Relaxed structures: Sc2ZnSnO6

Hydrostatic pressure was applied to Sc2ZnSnO6. The atoms and the lattice relaxed at each pressure.

Sc2ZnSnO6 (P-6m2), unstable to distortion according to a learned potential, relaxed in PBEsol (GPAW):
{"group": "P-6m2", "cell": {"a": 3.482, "c": 11.401}, "sites": [["O", "1e", "2/3", "1/3", 0], ["O", "1f", "2/3", "1/3", 0.5], ["O", "2g", 0, 0, 0.1775], ["O", "2h", "1/3", "2/3", 0.3281], ["Sc", "2i", "2/3", "1/3", 0.2197], ["Sn", "1d", "1/3", "2/3", 0.5], ["Zn", "1a", 0, 0, 0]]}

Sc2ZnSnO6 (P-6m2), at 2 GPa, relaxed in PBEsol (GPAW):
{"group": "P-6m2", "cell": {"a": 3.472, "c": 11.335}, "sites": [["O", "1e", "2/3", "1/3", 0], ["O", "1f", "2/3", "1/3", 0.5], ["O", "2g", 0, 0, 0.1774], ["O", "2h", "1/3", "2/3", 0.3275], ["Sc", "2i", "2/3", "1/3", 0.2194], ["Sn", "1d", "1/3", "2/3", 0.5], ["Zn", "1a", 0, 0, 0]]}

Sc2ZnSnO6 (P-6m2), at 4 GPa, relaxed in PBEsol (GPAW):
{"group": "P-6m2", "cell": {"a": 3.462, "c": 11.273}, "sites": [["O", "1e", "2/3", "1/3", 0], ["O", "1f", "2/3", "1/3", 0.5], ["O", "2g", 0, 0, 0.1774], ["O", "2h", "1/3", "2/3", 0.3271], ["Sc", "2i", "2/3", "1/3", 0.2192], ["Sn", "1d", "1/3", "2/3", 0.5], ["Zn", "1a", 0, 0, 0]]}

Sc2ZnSnO6 (P-6m2), at 8 GPa, relaxed in PBEsol (GPAW):
{"group": "P-6m2", "cell": {"a": 3.443, "c": 11.161}, "sites": [["O", "1e", "2/3", "1/3", 0], ["O", "1f", "2/3", "1/3", 0.5], ["O", "2g", 0, 0, 0.1774], ["O", "2h", "1/3", "2/3", 0.3262], ["Sc", "2i", "2/3", "1/3", 0.2189], ["Sn", "1d", "1/3", "2/3", 0.5], ["Zn", "1a", 0, 0, 0]]}
